Relaxed structures: WRuIr2O8

One point defect at a time was put into WRuIr2O8: O vacancy (next to 1 Ir, 1 Ru and 1 W); Ir vacancy; O interstitial. The perfect cell has 24 atoms. Its lattice was held, and the atoms relaxed.

A neutral O interstitial in WRuIr2O8 (Cmmm), 24-atom cell, relaxed in PBE (VASP):
25
Lattice="0 0 6.5019 0 -6.6406 0 6.1904 -3.3203 3.251" pbc="T T T"
Ru 0.06 -0.039 0.089
O 0.117 -3.241 1.429
O 2.647 -6.118 1.868
O 0.018 -6.648 2.039
O 4.594 -4.674 3.339
Ru 0.066 -3.282 3.34
W 3.158 -3.32 3.341
O 1.722 -1.966 3.339
O 4.681 -8.723 3.404
Ir 4.829 -6.713 3.361
Ir 1.487 -6.568 3.361
O 1.635 -4.558 3.404
O 3.158 -6.641 4.547
O 0.008 -0.079 4.68
O 0.107 -3.313 5.29
O 3.158 -3.32 5.289
O 4.679 -7.949 6.318
O 1.637 -5.332 6.318
W 3.158 -6.641 6.455
O 4.577 -5.323 6.575
Ir 1.618 -3.324 6.581
Ir 4.698 -3.316 6.581
O 1.738 -1.318 6.575
O 3.158 -3.32 7.893
O 3.669 -7.163 8.37
